Relaxed structures: SrSc2In3

In SrSc2In3, one In atom in 12 (14-fold site) was replaced by Ag, Cd or Pb. All runs used one cell of 24 atoms, in which the atoms and the lattice relaxed.

SrSc2In3 (P4/mmm), relaxed in HSE06:
{"group": "P4/mmm", "cell": {"a": 3.684, "c": 11.363}, "sites": [["In", "1d", 0.5, 0.5, 0.5], ["In", "2h", 0.5, 0.5, 0.2037], ["Sc", "2g", 0, 0, 0.3505], ["Sr", "1a", 0, 0, 0]]}

SrSc2In3 (P4/mmm), relaxed in HSEsol:
{"group": "P4/mmm", "cell": {"a": 3.639, "c": 11.225}, "sites": [["In", "1d", 0.5, 0.5, 0.5], ["In", "2h", 0.5, 0.5, 0.2033], ["Sc", "2g", 0, 0, 0.35], ["Sr", "1a", 0, 0, 0]]}

Ag substituting for In (14-fold site) in SrSc2In3 (P4/mmm), 1 in 12, relaxed in r2SCAN:
{"group": "I4/mmm", "cell": {"a": 7.289, "c": 22.895}, "sites": [["Ag", "2b", 0, 0, 0.5], ["In", "2a", 0, 0, 0], ["In", "4c", 0, 0.5, 0], ["In", "4e", 0, 0, 0.1456], ["In", "4e", 0, 0, 0.351], ["In", "8g", 0, 0.5, 0.148], ["Sc", "16m", 0.2447, 0.2447, 0.4264], ["Sr", "8f", 0.25, 0.25, 0.25]]}

Ag substituting for In (14-fold site) in SrSc2In3 (P4/mmm), 1 in 12, relaxed in PBEsol:
{"group": "I4/mmm", "cell": {"a": 7.188, "c": 22.715}, "sites": [["Ag", "2b", 0, 0, 0.5], ["In", "2a", 0, 0, 0], ["In", "4c", 0, 0.5, 0], ["In", "4e", 0, 0, 0.1462], ["In", "4e", 0, 0, 0.3508], ["In", "8g", 0, 0.5, 0.1486], ["Sc", "16m", 0.2447, 0.2447, 0.4264], ["Sr", "8f", 0.25, 0.25, 0.25]]}

Ag substituting for In (14-fold site) in SrSc2In3 (P4/mmm), 1 in 12, relaxed in HSE06:
{"group": "I4/mmm", "cell": {"a": 7.288, "c": 23.025}, "sites": [["Ag", "2b", 0, 0, 0.5], ["In", "2a", 0, 0, 0], ["In", "4c", 0, 0.5, 0], ["In", "4e", 0, 0, 0.1455], ["In", "4e", 0, 0, 0.3509], ["In", "8g", 0, 0.5, 0.1479], ["Sc", "16m", 0.2447, 0.2447, 0.4265], ["Sr", "8f", 0.25, 0.25, 0.25]]}

Ag substituting for In (14-fold site) in SrSc2In3 (P4/mmm), 1 in 12, relaxed in HSEsol:
{"group": "I4/mmm", "cell": {"a": 7.198, "c": 22.746}, "sites": [["Ag", "2b", 0, 0, 0.5], ["In", "2a", 0, 0, 0], ["In", "4c", 0, 0.5, 0], ["In", "4e", 0, 0, 0.1457], ["In", "4e", 0, 0, 0.3508], ["In", "8g", 0, 0.5, 0.1482], ["Sc", "16m", 0.2448, 0.2448, 0.4263], ["Sr", "8f", 0.25, 0.25, 0.25]]}

Cd substituting for In (14-fold site) in SrSc2In3 (P4/mmm), 1 in 12, relaxed in r2SCAN:
{"group": "I4/mmm", "cell": {"a": 7.335, "c": 22.756}, "sites": [["Cd", "2b", 0, 0, 0.5], ["In", "2a", 0, 0, 0], ["In", "4c", 0, 0.5, 0], ["In", "4e", 0, 0, 0.1476], ["In", "4e", 0, 0, 0.3523], ["In", "8g", 0, 0.5, 0.1482], ["Sc", "16m", 0.2489, 0.2489, 0.4255], ["Sr", "8f", 0.25, 0.25, 0.25]]}

Cd substituting for In (14-fold site) in SrSc2In3 (P4/mmm), 1 in 12, relaxed in PBEsol:
{"group": "I4/mmm", "cell": {"a": 7.223, "c": 22.643}, "sites": [["Cd", "2b", 0, 0, 0.5], ["In", "2a", 0, 0, 0], ["In", "4c", 0, 0.5, 0], ["In", "4e", 0, 0, 0.1482], ["In", "4e", 0, 0, 0.3519], ["In", "8g", 0, 0.5, 0.1487], ["Sc", "16m", 0.2488, 0.2488, 0.4256], ["Sr", "8f", 0.25, 0.25, 0.25]]}

Cd substituting for In (14-fold site) in SrSc2In3 (P4/mmm), 1 in 12, relaxed in HSE06:
{"group": "I4/mmm", "cell": {"a": 7.333, "c": 22.898}, "sites": [["Cd", "2b", 0, 0, 0.5], ["In", "2a", 0, 0, 0], ["In", "4c", 0, 0.5, 0], ["In", "4e", 0, 0, 0.1477], ["In", "4e", 0, 0, 0.3523], ["In", "8g", 0, 0.5, 0.1482], ["Sc", "16m", 0.249, 0.249, 0.4255], ["Sr", "8f", 0.25, 0.25, 0.25]]}

Cd substituting for In (14-fold site) in SrSc2In3 (P4/mmm), 1 in 12, relaxed in HSEsol:
{"group": "I4/mmm", "cell": {"a": 7.24, "c": 22.628}, "sites": [["Cd", "2b", 0, 0, 0.5], ["In", "2a", 0, 0, 0], ["In", "4c", 0, 0.5, 0], ["In", "4e", 0, 0, 0.1478], ["In", "4e", 0, 0, 0.3522], ["In", "8g", 0, 0.5, 0.1484], ["Sc", "16m", 0.2489, 0.2489, 0.4253], ["Sr", "8f", 0.25, 0.25, 0.25]]}

Pb substituting for In (14-fold site) in SrSc2In3 (P4/mmm), 1 in 12, relaxed in r2SCAN:
{"group": "I4/mmm", "cell": {"a": 7.397, "c": 22.591}, "sites": [["In", "2a", 0, 0, 0], ["In", "4c", 0, 0.5, 0], ["In", "4e", 0, 0, 0.1478], ["In", "4e", 0, 0, 0.3491], ["In", "8g", 0, 0.5, 0.148], ["Pb", "2b", 0, 0, 0.5], ["Sc", "16m", 0.2498, 0.2498, 0.0752], ["Sr", "8f", 0.25, 0.25, 0.25]]}

Pb substituting for In (14-fold site) in SrSc2In3 (P4/mmm), 1 in 12, relaxed in PBEsol:
{"group": "I4/mmm", "cell": {"a": 7.296, "c": 22.41}, "sites": [["In", "2a", 0, 0, 0], ["In", "4c", 0, 0.5, 0], ["In", "4e", 0, 0, 0.1487], ["In", "4e", 0, 0, 0.3488], ["In", "8g", 0, 0.5, 0.1486], ["Pb", "2b", 0, 0, 0.5], ["Sc", "16m", 0.2493, 0.2493, 0.0754], ["Sr", "8f", 0.25, 0.25, 0.25]]}

Pb substituting for In (14-fold site) in SrSc2In3 (P4/mmm), 1 in 12, relaxed in HSE06:
{"group": "I4/mmm", "cell": {"a": 7.383, "c": 22.77}, "sites": [["In", "2a", 0, 0, 0], ["In", "4c", 0, 0.5, 0], ["In", "4e", 0, 0, 0.1475], ["In", "4e", 0, 0, 0.3488], ["In", "8g", 0, 0.5, 0.148], ["Pb", "2b", 0, 0, 0.5], ["Sc", "16m", 0.25, 0.25, 0.4248], ["Sr", "8f", 0.25, 0.25, 0.25]]}

Pb substituting for In (14-fold site) in SrSc2In3 (P4/mmm), 1 in 12, relaxed in HSEsol:
{"group": "I4/mmm", "cell": {"a": 7.291, "c": 22.497}, "sites": [["In", "2a", 0, 0, 0], ["In", "4c", 0, 0.5, 0], ["In", "4e", 0, 0, 0.1478], ["In", "4e", 0, 0, 0.3486], ["In", "8g", 0, 0.5, 0.1483], ["Pb", "2b", 0, 0, 0.5], ["Sc", "16m", 0.2499, 0.2499, 0.0755], ["Sr", "8f", 0.25, 0.25, 0.25]]}
